Orthorhombic Zn4SSe2Te from first principles

The starting structure is that of ZnSe (F-43m), with 1/4 of the Se replaced by S and 1/4 of the Se replaced by Te in one ordered arrangement.

We optimised the atoms and lattice with plane-wave PBEsol in GPAW, keeping the symmetry. We then ran the hybrid HSE03 (VASP) on the result. For comparison we relaxed it with the machine-learned potential MACE-MPA-0.

Computing times, on virtual CPUs of a shared server
Method | k-points | One run
PBEsol (GPAW) | 6×6×2 | 4.1 min on 2 CPUs
GLLB-SC (GPAW) | 6×6×2 | 2.1 min on 2 CPUs
HSE03 (VASP) | 4×4×1 | not given
MACE-MPA-0 | n/a | under 1 s on 1 CPU
One run is the wall time to compute the 8-atom cell from scratch, at fixed geometry with those k-points, plus any analysis of its bands, orbitals and charges, which differs between methods.

Spin-orbit coupling is left out of the properties listed below, though the crystal holds Te. The formation energy's elemental references include the S8 molecule.

Property | Method and value
Band gap (eV) | PBEsol gives 1.05, HSE03 gives 1.98
Formation energy (eV/atom) | PBEsol gives −0.612, MACE-MPA-0 gives −0.657
Volume per atom (Å³) | PBEsol gives 22.77, MACE-MPA-0 gives 24.28
Bulk modulus (GPa) | PBEsol gives 64, MACE-MPA-0 gives 53
Harmonic-mean electron mass (m_e) | PBEsol gives 0.105
Harmonic-mean hole mass (m_e) | PBEsol gives 0.24

In PBEsol the gap is direct; the valence edge is mainly Te p and Se p.

At 0 K, PBEsol finds no imaginary vibration at the zone centre.

The crystal is orthorhombic (Pmm2). Its primitive cell in JSON:
{"lattice_angstrom": [[4.0187, 0.0, 0.0], [0.0, 4.0197, 0.0], [0.0, 0.0, 11.2787]], "species": ["S", "Zn", "Zn", "Zn", "Zn", "Se", "Se", "Te"], "fractional": [[0.5, 0.0, 0.6149], [0.0, 0.0, 0.0111], [0.5, 0.5, 0.2585], [0.0, 0.0, 0.5047], [0.5, 0.5, 0.7256], [0.5, 0.0, 0.1349], [0.0, 0.5, 0.3816], [0.0, 0.5, 0.8686]]}